Relaxed structures: ScIrCoGa

In ScIrCoGa, every Ir atom was replaced by Cu, Zn or Pd. Each began in the structure of ScIrCoGa, and the atoms and the lattice relaxed within its symmetry.

ScIrCoGa (F-43m), relaxed in vdW-DF3-opt1 (Quantum ESPRESSO):
{"group": "F-43m", "cell": {"a": 6.066}, "sites": [["Co", "4c", 0.25, 0.25, 0.25], ["Ga", "4b", 0, 0, 0.5], ["Ir", "4d", 0.25, 0.25, 0.75], ["Sc", "4a", 0, 0, 0]]}

ScIrCoGa (F-43m), relaxed in WC (GPAW):
{"group": "F-43m", "cell": {"a": 6.078}, "sites": [["Co", "4c", 0.25, 0.25, 0.25], ["Ga", "4b", 0, 0, 0.5], ["Ir", "4d", 0.25, 0.25, 0.75], ["Sc", "4a", 0, 0, 0]]}

ScIrCoGa (F-43m), relaxed in LAK (VASP):
{"group": "F-43m", "cell": {"a": 6.168}, "sites": [["Co", "4c", 0.25, 0.25, 0.25], ["Ga", "4b", 0, 0, 0.5], ["Ir", "4d", 0.25, 0.25, 0.75], ["Sc", "4a", 0, 0, 0]]}

ScCuCoGa (F-43m), relaxed in PBEsol (our DFT code):
{"group": "F-43m", "cell": {"a": 6.0}, "sites": [["Co", "4c", 0.25, 0.25, 0.25], ["Cu", "4d", 0.25, 0.25, 0.75], ["Ga", "4b", 0, 0, 0.5], ["Sc", "4a", 0, 0, 0]]}

ScCuCoGa (F-43m), relaxed in WC (GPAW):
{"group": "F-43m", "cell": {"a": 6.02}, "sites": [["Co", "4c", 0.25, 0.25, 0.25], ["Cu", "4d", 0.25, 0.25, 0.75], ["Ga", "4b", 0, 0, 0.5], ["Sc", "4a", 0, 0, 0]]}

ScCuCoGa (F-43m), relaxed in LAK (VASP) (doubtful: a missing or small moment may come from starting with too little spin, or none):
{"group": "F-43m", "cell": {"a": 6.128}, "sites": [["Co", "4c", 0.25, 0.25, 0.25], ["Cu", "4d", 0.25, 0.25, 0.75], ["Ga", "4b", 0, 0, 0.5], ["Sc", "4a", 0, 0, 0]]}

ScCuCoGa (F-43m), relaxed in HSE06 (our DFT code) (doubtful: a missing or small moment may come from starting with too little spin, or none):
{"group": "F-43m", "cell": {"a": 6.055}, "sites": [["Co", "4c", 0.25, 0.25, 0.25], ["Cu", "4d", 0.25, 0.25, 0.75], ["Ga", "4b", 0, 0, 0.5], ["Sc", "4a", 0, 0, 0]]}

ScZnCoGa (F-43m), relaxed in PBEsol (our DFT code):
{"group": "F-43m", "cell": {"a": 6.082}, "sites": [["Co", "4c", 0.25, 0.25, 0.25], ["Ga", "4b", 0, 0, 0.5], ["Sc", "4a", 0, 0, 0], ["Zn", "4d", 0.25, 0.25, 0.75]]}

ScZnCoGa (F-43m), relaxed in vdW-DF3-opt1 (Quantum ESPRESSO):
{"group": "F-43m", "cell": {"a": 6.081}, "sites": [["Co", "4c", 0.25, 0.25, 0.25], ["Ga", "4b", 0, 0, 0.5], ["Sc", "4a", 0, 0, 0], ["Zn", "4d", 0.25, 0.25, 0.75]]}

ScZnCoGa (F-43m), relaxed in WC (GPAW):
{"group": "F-43m", "cell": {"a": 6.1}, "sites": [["Co", "4c", 0.25, 0.25, 0.25], ["Ga", "4b", 0, 0, 0.5], ["Sc", "4a", 0, 0, 0], ["Zn", "4d", 0.25, 0.25, 0.75]]}

ScZnCoGa (F-43m), relaxed in LAK (VASP):
{"group": "F-43m", "cell": {"a": 6.21}, "sites": [["Co", "4c", 0.25, 0.25, 0.25], ["Ga", "4b", 0, 0, 0.5], ["Sc", "4a", 0, 0, 0], ["Zn", "4d", 0.25, 0.25, 0.75]]}

ScZnCoGa (F-43m), relaxed in HSE06 (our DFT code):
{"group": "F-43m", "cell": {"a": 6.131}, "sites": [["Co", "4c", 0.25, 0.25, 0.25], ["Ga", "4b", 0, 0, 0.5], ["Sc", "4a", 0, 0, 0], ["Zn", "4d", 0.25, 0.25, 0.75]]}

ScPdCoGa (F-43m), spin-polarized, not the ground state, relaxed in PBEsol (our DFT code):
{"group": "F-43m", "cell": {"a": 6.112}, "sites": [["Co", "4c", 0.25, 0.25, 0.25], ["Ga", "4b", 0, 0, 0.5], ["Pd", "4d", 0.25, 0.25, 0.75], ["Sc", "4a", 0, 0, 0]]}

ScPdCoGa (F-43m), spin-polarized, not the ground state, relaxed in WC (GPAW):
{"group": "F-43m", "cell": {"a": 6.127}, "sites": [["Co", "4c", 0.25, 0.25, 0.25], ["Ga", "4b", 0, 0, 0.5], ["Pd", "4d", 0.25, 0.25, 0.75], ["Sc", "4a", 0, 0, 0]]}

ScPdCoGa (F-43m), spin-polarized, not the ground state, relaxed in LAK (VASP):
{"group": "F-43m", "cell": {"a": 6.314}, "sites": [["Co", "4c", 0.25, 0.25, 0.25], ["Ga", "4b", 0, 0, 0.5], ["Pd", "4d", 0.25, 0.25, 0.75], ["Sc", "4a", 0, 0, 0]]}

ScPdCoGa (F-43m), spin-polarized, not the ground state, relaxed in HSE06 (our DFT code):
{"group": "F-43m", "cell": {"a": 6.252}, "sites": [["Co", "4c", 0.25, 0.25, 0.25], ["Ga", "4b", 0, 0, 0.5], ["Pd", "4d", 0.25, 0.25, 0.75], ["Sc", "4a", 0, 0, 0]]}

ScCuCoGa (F-43m), held on the lattice of ScIrCoGa, spin-polarized, relaxed in r2SCAN (our DFT code):
{"group": "F-43m", "cell": {"a": 6.09}, "sites": [["Co", "4c", 0.25, 0.25, 0.25], ["Cu", "4d", 0.25, 0.25, 0.75], ["Ga", "4b", 0, 0, 0.5], ["Sc", "4a", 0, 0, 0]]}

ScCuCoGa (F-43m), held on the lattice of ScIrCoGa, spin-polarized, relaxed in PBEsol (our DFT code):
{"group": "F-43m", "cell": {"a": 6.058}, "sites": [["Co", "4c", 0.25, 0.25, 0.25], ["Cu", "4d", 0.25, 0.25, 0.75], ["Ga", "4b", 0, 0, 0.5], ["Sc", "4a", 0, 0, 0]]}

ScCuCoGa (F-43m), held on the lattice of ScIrCoGa, spin-polarized, relaxed in WC (GPAW):
{"group": "F-43m", "cell": {"a": 6.078}, "sites": [["Co", "4c", 0.25, 0.25, 0.25], ["Cu", "4d", 0.25, 0.25, 0.75], ["Ga", "4b", 0, 0, 0.5], ["Sc", "4a", 0, 0, 0]]}

ScCuCoGa (F-43m), held on the lattice of ScIrCoGa, spin-polarized, relaxed in LAK (VASP):
{"group": "F-43m", "cell": {"a": 6.169}, "sites": [["Co", "4c", 0.25, 0.25, 0.25], ["Cu", "4d", 0.25, 0.25, 0.75], ["Ga", "4b", 0, 0, 0.5], ["Sc", "4a", 0, 0, 0]]}

ScCuCoGa (F-43m), held on the lattice of ScIrCoGa, spin-polarized, relaxed in HSE06 (our DFT code):
{"group": "F-43m", "cell": {"a": 6.087}, "sites": [["Co", "4c", 0.25, 0.25, 0.25], ["Cu", "4d", 0.25, 0.25, 0.75], ["Ga", "4b", 0, 0, 0.5], ["Sc", "4a", 0, 0, 0]]}
